Relaxed structures: SnO2

A uniaxial stress strained a sheet of SnO2 in its plane, at right angles to a shortest lattice vector. Positive strain is tensile. The atoms and the rest of the lattice relaxed, so that the only stress is the imposed one.

A sheet of SnO2, relaxed in PBEsol (GPAW):
3
Lattice="2.7594 -1.5932 0 0 3.1863 0 0 0 15.4632" pbc="T T F"
O 0.92 1.593 6.728
Sn 0 0 7.732
O 1.84 0 8.735

A sheet of SnO2, -1% uniaxial strain in its plane, at right angles to a shortest lattice vector, relaxed in PBEsol (GPAW):
3
Lattice="2.7318 -1.5978 0 0 3.1957 0 0 0 15.4632" pbc="T T F"
O 0.909 1.598 6.722
Sn 0 0 7.732
O 1.823 0 8.741

A sheet of SnO2, +1% uniaxial strain in its plane, at right angles to a shortest lattice vector, relaxed in PBEsol (GPAW):
3
Lattice="2.787 -1.5888 0 0 3.1777 0 0 0 15.4632" pbc="T T F"
O 0.93 1.589 6.733
Sn 0 0 7.732
O 1.857 0 8.73

A sheet of SnO2, +2% uniaxial strain in its plane, at right angles to a shortest lattice vector, relaxed in PBEsol (GPAW):
3
Lattice="2.8146 -1.5847 0 0 3.1694 0 0 0 15.4632" pbc="T T F"
O 0.939 1.585 6.739
Sn 0 0 7.732
O 1.876 0 8.725

A sheet of SnO2, +2% uniaxial strain in its plane, at right angles to a shortest lattice vector, other dimensions held, relaxed in PBEsol (GPAW):
3
Lattice="2.8146 -1.5932 0 0 3.1863 0 0 0 15.4632" pbc="T T F"
O 0.938 1.593 6.743
Sn 0 0 7.732
O 1.876 0 8.721
